Relaxed structures: Ti3Ru

The crystal structure of Ti3Ru was changed from Immm to P4/mmm, Cmcm or Fm-3m. The composition was held, and the atoms and the lattice relaxed within each structure's symmetry.

Ti3Ru (Immm), relaxed in rVV10 (VASP):
{"group": "Immm", "cell": {"a": 3.114, "b": 4.512, "c": 9.066}, "sites": [["Ru", "2c", 0, 0, 0.5], ["Ti", "2a", 0, 0, 0], ["Ti", "4j", 0, 0.5, 0.2314]]}

Ti3Ru (Immm), relaxed in BEEF-vdW (VASP):
{"group": "Immm", "cell": {"a": 3.104, "b": 4.5, "c": 9.043}, "sites": [["Ru", "2c", 0, 0, 0.5], ["Ti", "2a", 0, 0, 0], ["Ti", "4j", 0, 0.5, 0.2308]]}

Ti3Ru (Immm), relaxed in SCAN (VASP):
{"group": "Immm", "cell": {"a": 3.081, "b": 4.462, "c": 9.004}, "sites": [["Ru", "2c", 0, 0, 0.5], ["Ti", "2a", 0, 0, 0], ["Ti", "4j", 0, 0.5, 0.2277]]}

Ti3Ru (P4/mmm), relaxed in rVV10 (VASP):
{"group": "P4/mmm", "cell": {"a": 3.083, "c": 6.741}, "sites": [["Ru", "1b", 0, 0, 0.5], ["Ti", "1a", 0, 0, 0], ["Ti", "2h", 0.5, 0.5, 0.2717]]}

Ti3Ru (P4/mmm), relaxed in BEEF-vdW (VASP):
{"group": "P4/mmm", "cell": {"a": 3.073, "c": 6.735}, "sites": [["Ru", "1b", 0, 0, 0.5], ["Ti", "1a", 0, 0, 0], ["Ti", "2h", 0.5, 0.5, 0.2727]]}

Ti3Ru (P4/mmm), relaxed in SCAN (VASP):
{"group": "P4/mmm", "cell": {"a": 3.039, "c": 6.765}, "sites": [["Ru", "1b", 0, 0, 0.5], ["Ti", "1a", 0, 0, 0], ["Ti", "2h", 0.5, 0.5, 0.2782]]}

Ti3Ru (Cmcm), relaxed in rVV10 (VASP):
{"group": "Cmcm", "cell": {"a": 6.457, "b": 8.973, "c": 4.381}, "sites": [["Ru", "4c", 0, 0.3713, 0.25], ["Ti", "4c", 0, 0.1048, 0.75], ["Ti", "8g", 0.2356, 0.3738, 0.75]]}

Ti3Ru (Cmcm), relaxed in BEEF-vdW (VASP):
{"group": "Cmcm", "cell": {"a": 6.449, "b": 8.949, "c": 4.362}, "sites": [["Ru", "4c", 0, 0.3715, 0.25], ["Ti", "4c", 0, 0.1046, 0.75], ["Ti", "8g", 0.2349, 0.3742, 0.75]]}

Ti3Ru (Cmcm), relaxed in SCAN (VASP):
{"group": "Cmcm", "cell": {"a": 6.453, "b": 8.915, "c": 4.287}, "sites": [["Ru", "4c", 0, 0.3715, 0.25], ["Ti", "4c", 0, 0.1037, 0.75], ["Ti", "8g", 0.2327, 0.3753, 0.75]]}

Ti3Ru (Fm-3m), spin-polarized, relaxed in rVV10 (VASP) (doubtful):
{"group": "Fm-3m", "cell": {"a": 6.326}, "sites": [["Ru", "4b", 0, 0, 0.5], ["Ti", "4a", 0, 0, 0], ["Ti", "8c", 0.25, 0.25, 0.25]]}

Ti3Ru (Fm-3m), spin-polarized, relaxed in SCAN (VASP):
{"group": "Fm-3m", "cell": {"a": 6.282}, "sites": [["Ru", "4b", 0, 0, 0.5], ["Ti", "4a", 0, 0, 0], ["Ti", "8c", 0.25, 0.25, 0.25]]}
